Computed properties of SnPbCr2O8 (Immm)

SnPbCr2O8 was modelled from PbCrO4 (Cmmm; itself made from CrO2 by substitution) by replacing 50% of the Pb by Sn in an ordered pattern.

Method
Structure relaxed by PBEsol in the program VASP. Relaxed separately: the machine-learned potential MACE-MPA-0.

Computing times, on virtual CPUs of a shared server
Method | k-points | One run
PBEsol (VASP) | 7×7×7 | 3.4 min on 16 CPUs
MACE-MPA-0 | n/a | under 1 s on 1 CPU
One run is the wall time to compute the 12-atom cell from scratch, at fixed geometry with those k-points, plus any analysis of its bands, orbitals and charges, which differs between methods.

The density of states is a broadened average over interpolated bands, and can be 20% or more from the value at the Fermi level itself. PBEsol often misses the gap of magnetic compounds like this one. Bulk SnPbCr2O8 was computed with parallel spins. At its relaxed geometry under PBEsol, one antiparallel start ends about 135 meV per magnetic atom higher, and no other order was tried.

Structure
The crystal is orthorhombic (Immm). Its primitive cell in POSCAR format:
SnPbCr2O8
1.0
-3.312 3.2876 -3.0989
3.312 -3.2876 -3.0989
-3.312 -3.2876 -3.0989
O Cr Sn Pb
8 2 1 1
Direct
0.7218 0.5101 0.7883
0.2016 0.9899 0.7883
0.75 0.0712 0.6788
0.25 0.5773 0.6727
0.2984 0.5101 0.2117
0.7782 0.9899 0.2117
0.75 0.4288 0.3212
0.25 0.9227 0.3273
0.0002 0.5002 0.5
0.4998 0.9998 0.5
0.75 0.75 0
0.25 0.25 0

Stability
At 0 K, MACE-MPA-0 finds it unstable, with imaginary vibration at the zone centre (down to 63i cm⁻¹). Its PBEsol energy of mixing from PbCrO4 and SnCrO4 in the Cmmm structure is +5 meV/atom.

Properties
Formation energy (eV/atom): PBEsol gives −1.563
Spin moment per atom (μB): PBEsol gives 0.33
Volume per atom (Å³): PBEsol gives 11.25, MACE-MPA-0 gives 11.81
Density of states within 0.4 eV of E_F (states/eV per atom): PBEsol gives 0.34

It has no band gap in PBEsol, and the states at the Fermi level are mainly Cr d and O p.